Computed properties of BeGeCTe (I212121)

The starting structure is that of BeGeP2 (I-42d), with P replaced by equal parts of C and Te in one ordered arrangement.

Method
GPAW relaxed the cell in PBEsol, with GPAW's PBE PAW data sets, plane waves to 500 eV, Gaussian smearing of 0.1 eV. A copy was also relaxed with the machine-learned potential PET-MAD-S 1.6.

Computing times, on virtual CPUs of a shared server
Method | k-points | One run
PBEsol (GPAW) | 10×10×10 | 2.8 min on 4 CPUs
PET-MAD-S 1.6 | n/a | under 1 s on 1 CPU
One run is the wall time to compute the 8-atom cell from scratch, at fixed geometry with those k-points, plus any analysis of its bands, orbitals and charges, which differs between methods.

The density of states is a broadened average over interpolated bands, and can be 20% or more from the value at the Fermi level itself. The formation energy's elemental references include diamond-cubic C.

Structure
data_BeGeCTe
_symmetry_space_group_name_H-M 'I212121'
_symmetry_Int_Tables_number 24
_cell_length_a 4.908
_cell_length_b 4.972
_cell_length_c 10.883
_cell_angle_alpha 90
_cell_angle_beta 90
_cell_angle_gamma 90
loop_
_atom_site_label
_atom_site_fract_x
_atom_site_fract_y
_atom_site_fract_z
Be1 0 0.25 0.9286
C1 0.25 0.0113 0
Ge1 0 0.25 0.4158
Te1 0.7152 0 0.25

Properties
Property | Method and value
Formation energy (eV/atom) | PBEsol gives 0.429, PET-MAD-S 1.6 gives 0.378
Volume per atom (Å³) | PBEsol gives 16.60, PET-MAD-S 1.6 gives 16.76
Bulk modulus (GPa) | PET-MAD-S 1.6 gives 95
Density of states at E_F (states/eV per atom) | PBEsol gives 0.16

It has no band gap in PBEsol.

Stability
At 0 K, PET-MAD-S 1.6 finds no imaginary vibration in a supercell of 64 atoms. In PBEsol it is unstable against its elements.